Monoclinic Cu4Mg2SiGeSe3S5 from first principles

Cu4Mg2SiGeSe3S5 was derived from Cu2ZnGeS4 (I-42m) by replacing 50% of the Ge by Si in an ordered pattern, then replacing Zn by Mg, then replacing 37.5% of the S by Se in an ordered pattern.

Structure relaxed by HSE06 in the program VASP. Relaxed separately: r2SCAN (VASP) and the machine-learned potential PET-OMAD-S+D3(BJ).

Computing times, on virtual CPUs of a shared AMD EPYC server
Method | k-points | One run
HSE06 (VASP) | 2×2×2 | not given
r2SCAN (VASP) | 4×4×3 | not given
SCAN (VASP) | 4×4×3 | not given
TASK (GPAW) | 4×4×3 | 11 min on 8 CPUs
MN12-SX (VASP) | 2×2×2 | not given
PET-OMAD-S+D3(BJ) | n/a | under 1 s on 1 CPU
One run is the wall time to compute the 16-atom cell from scratch, at fixed geometry with those k-points, plus any analysis of its bands, orbitals and charges, which differs between methods. Semilocal runs correct the energies, forces and stresses of HSE06 (VASP) for a coarse k-mesh, and a single run's time leaves them out.

The formation energy's elemental references include the S8 molecule. The HSE06 k-mesh is coarse, which can put its gap about 0.1 eV off.

The crystal is monoclinic (Cm). Its primitive cell in POSCAR format:
Cu4Mg2SiGeSe3S5
1.0
2.7669 2.7467 -5.3236
2.7467 2.7669 5.3236
5.5427 -5.5427 -0.0212
Se S Cu Mg Si Ge
3 5 4 2 1 1
Direct
0.6246 0.3754 0.227
0.1296 0.8704 0.7378
0.1287 0.8713 0.2603
0.1552 0.4026 0.9958
0.6402 0.9013 0.5027
0.619 0.381 0.7741
0.5974 0.8448 0.9958
0.0987 0.3598 0.5027
0.0138 0.4858 0.248
0.5163 0.0104 0.7533
0.9896 0.4837 0.7533
0.5142 0.9862 0.248
0.9868 0.0132 0.9998
0.4923 0.5077 0.5074
0.4975 0.5025 0.9935
0.9961 0.0039 0.5004

At 0 K, PET-OMAD-S+D3(BJ) finds no imaginary vibration in a supercell of 64 atoms. Its HSE06 energy of mixing from Cu4Mg2SiGeS8 and Cu4Mg2SiGeSe8 in the Amm2 structure is +5 meV/atom.

Property | HSE06 | r2SCAN | PET-OMAD-S+D3(BJ)
Band gap (eV) | 2.03 | 1.12 | n/a
Formation energy (eV/atom) | −0.733 | −0.723 | −0.633
Volume per atom (Å³) | 20.34 | 20.05 | 19.06
Bulk modulus (GPa) | n/a | n/a | 79

In HSE06 the gap is direct in this ordered cell; the valence edge is mainly Cu d and Se p.